Relaxed structures: NbMo

Films of NbMo were cut with (010) or (100) faces. Each has the bulk's composition, and bare surfaces. Indices refer to the conventional cell of the ordered crystal (Cmmm). On the cubic axes of the simpler crystal in which Nb and Mo aren't told apart, (010) is of the type {110} and (100) is of the type {100}. The in-plane lattice was held at the bulk's, and all atoms relaxed.

The (010) surface of NbMo (Cmmm), 11.4 Å film, relaxed in PBEsol (VASP):
10
Lattice="4.4844 0 0 0 3.1939 0 0 0 22.0801" pbc="T T F"
Nb 2.242 0 6.483
Mo 0 1.597 6.629
Mo 0 0 8.756
Nb 2.242 1.597 8.761
Nb 2.242 0 11.04
Mo 0 1.597 11.04
Mo 0 0 13.324
Nb 2.242 1.597 13.32
Mo 0 1.597 15.452
Nb 2.242 0 15.597

The (100) surface of NbMo (Cmmm), 12.8 Å film, relaxed in PBEsol (VASP):
16
Lattice="4.4844 0 0 0 4.5418 0 0 0 24.1722" pbc="T T F"
Nb 2.242 0 6.529
Mo 0 2.271 6.723
Mo 0 0 8.038
Nb 2.242 2.271 8.071
Nb 2.242 0 9.663
Mo 0 2.271 9.702
Mo 0 0 11.297
Nb 2.242 2.271 11.323
Nb 2.242 0 12.849
Mo 0 2.271 12.876
Mo 0 0 14.47
Nb 2.242 2.271 14.509
Nb 2.242 0 16.101
Mo 0 2.271 16.134
Mo 0 0 17.449
Nb 2.242 2.271 17.643
